Relaxed structures: Se

In pure Se, one Se atom in 27 was replaced by P, As or Sb. All runs used one cell of 27 atoms, in which the atoms and the lattice relaxed.

Se (P3121), relaxed in PBE (VASP) (doubtful: the k-mesh, or the interpolation on it, may be too coarse):
{"group": "P3_121", "cell": {"a": 4.594, "c": 5.032}, "sites": [["Se", "3a", 0, 0.2151, "2/3"]]}

P substituting for Se in Se (P3121), 1 in 27, relaxed in PBE (VASP) (doubtful: the k-mesh, or the interpolation on it, may be too coarse):
27
Lattice="-0.0025 7.4557 -4.98 -7.0195 3.7948 5.0803 7.0165 3.7899 5.0799" pbc="T T T"
P 1.349 7.471 -3.301
Se -0.148 8.428 -1.765
Se -0.397 6.785 -0.022
Se -2.933 10.431 0.043
Se 4.032 6.506 0.083
Se 1.889 10.318 0.177
Se 1.583 2.288 0.393
Se 3.152 3.433 1.707
Se -1.444 3.951 1.739
Se 5.574 7.32 1.716
Se 1.047 7.506 1.763
Se -3.87 7.844 1.752
Se -1.502 11.26 1.777
Se 3.385 11.263 1.782
Se -5.438 8.99 3.067
Se 1.857 4.507 3.408
Se -2.985 4.766 3.372
Se 4.183 8.338 3.379
Se -0.464 8.379 3.418
Se 1.882 12.202 3.383
Se -2.929 12.092 3.512
Se -0.465 6.685 5.12
Se 1.852 10.557 5.133
Se 4.181 6.722 5.156
Se -0.152 14.098 5.325
Se 1.046 7.556 6.775
Se -0.398 8.282 8.558

As substituting for Se in Se (P3121), 1 in 27, relaxed in PBE (VASP) (doubtful: the k-mesh, or the interpolation on it, may be too coarse):
27
Lattice="0 7.399 -5.0241 -6.9927 3.7522 5.1069 6.9927 3.7522 5.1069" pbc="T T T"
As 1.35 7.411 -3.331
Se -0.287 8.314 -1.686
Se -0.358 6.648 0.033
Se -2.93 10.327 0.039
Se 4.053 6.486 0.095
Se 1.849 10.244 0.156
Se 1.665 2.398 0.339
Se 3.183 3.486 1.75
Se -1.405 3.822 1.75
Se 5.588 7.353 1.719
Se -3.81 7.688 1.719
Se 1.068 7.451 1.794
Se -1.496 11.163 1.776
Se 3.354 11.163 1.776
Se -5.328 8.777 3.13
Se 1.823 4.508 3.446
Se -2.94 4.689 3.374
Se -0.467 8.307 3.435
Se 4.186 8.297 3.418
Se 1.849 12.081 3.396
Se -2.93 11.998 3.513
Se -0.467 6.619 5.141
Se 1.823 10.419 5.13
Se 4.186 6.63 5.158
Se -0.287 14.012 5.238
Se 1.068 7.476 6.782
Se -0.358 8.279 8.543

Sb substituting for Se in Se (P3121), 1 in 27, relaxed in PBE (VASP) (doubtful: the k-mesh, or the interpolation on it, may be too coarse):
27
Lattice="0 7.4578 -5.0441 -7.0031 3.7827 5.1283 7.0031 3.7827 5.1283" pbc="T T T"
Sb 1.376 7.47 -3.344
Se -0.411 8.377 -1.575
Se -2.928 10.4 0.043
Se 4.1 6.593 0.112
Se -0.33 6.658 0.089
Se 1.844 10.334 0.164
Se 1.699 2.517 0.276
Se 5.625 7.505 1.732
Se -3.817 7.69 1.718
Se 3.187 3.575 1.766
Se -1.378 3.759 1.752
Se 1.076 7.51 1.828
Se -1.499 11.252 1.784
Se 3.356 11.252 1.784
Se -5.304 8.747 3.209
Se -2.903 4.671 3.373
Se 1.844 12.171 3.404
Se 1.798 4.535 3.471
Se -0.476 8.362 3.453
Se 4.211 8.38 3.457
Se -2.928 12.105 3.526
Se 1.798 10.513 5.141
Se -0.411 14.127 5.144
Se -0.476 6.685 5.159
Se 4.211 6.667 5.156
Se 1.076 7.537 6.785
Se -0.33 8.389 8.523
